Relaxed structures: TiTaAl6

Biaxial strain was applied to TiTaAl6 in the (001) plane. Positive strain is tensile. Indices refer to the conventional cell of the ordered crystal (Cmmm). On the tetragonal axes of the simpler crystal in which Ti and Ta aren't told apart, (001) is of the type {110}. The atoms and the rest of the lattice relaxed, so that the only stress is the imposed one.

TiTaAl6 (Cmmm), -3% biaxial strain in the (001) plane, relaxed in LDA (GPAW):
{"group": "Cmmm", "cell": {"a": 5.194, "b": 8.233, "c": 5.402}, "sites": [["Al", "2b", 0, 0.5, 0], ["Al", "2d", 0, 0, 0.5], ["Al", "8m", 0.25, 0.25, 0.2515], ["Ta", "2a", 0, 0, 0], ["Ti", "2c", 0, 0.5, 0.5]]}

TiTaAl6 (Cmmm), -1.5% biaxial strain in the (001) plane, relaxed in LDA (GPAW):
{"group": "Cmmm", "cell": {"a": 5.274, "b": 8.361, "c": 5.378}, "sites": [["Al", "2b", 0, 0.5, 0], ["Al", "2d", 0, 0, 0.5], ["Al", "8m", 0.25, 0.25, 0.2513], ["Ta", "2a", 0, 0, 0], ["Ti", "2c", 0, 0.5, 0.5]]}

TiTaAl6 (Cmmm), +1.5% biaxial strain in the (001) plane, relaxed in LDA (GPAW):
{"group": "Cmmm", "cell": {"a": 5.435, "b": 8.615, "c": 5.338}, "sites": [["Al", "2b", 0, 0.5, 0], ["Al", "2d", 0, 0, 0.5], ["Al", "8m", 0.25, 0.25, 0.2509], ["Ta", "2a", 0, 0, 0], ["Ti", "2c", 0, 0.5, 0.5]]}

TiTaAl6 (Cmmm), +3% biaxial strain in the (001) plane, relaxed in LDA (GPAW):
{"group": "Cmmm", "cell": {"a": 5.515, "b": 8.743, "c": 5.321}, "sites": [["Al", "2b", 0, 0.5, 0], ["Al", "2d", 0, 0, 0.5], ["Al", "8m", 0.25, 0.25, 0.2508], ["Ta", "2a", 0, 0, 0], ["Ti", "2c", 0, 0.5, 0.5]]}

TiTaAl6 (Cmmm), +3% biaxial strain in the (001) plane, other dimensions held, relaxed in LDA (GPAW):
{"group": "Cmmm", "cell": {"a": 5.515, "b": 8.743, "c": 5.357}, "sites": [["Al", "2b", 0, 0.5, 0], ["Al", "2d", 0, 0, 0.5], ["Al", "8m", 0.25, 0.25, 0.2508], ["Ta", "2a", 0, 0, 0], ["Ti", "2c", 0, 0.5, 0.5]]}
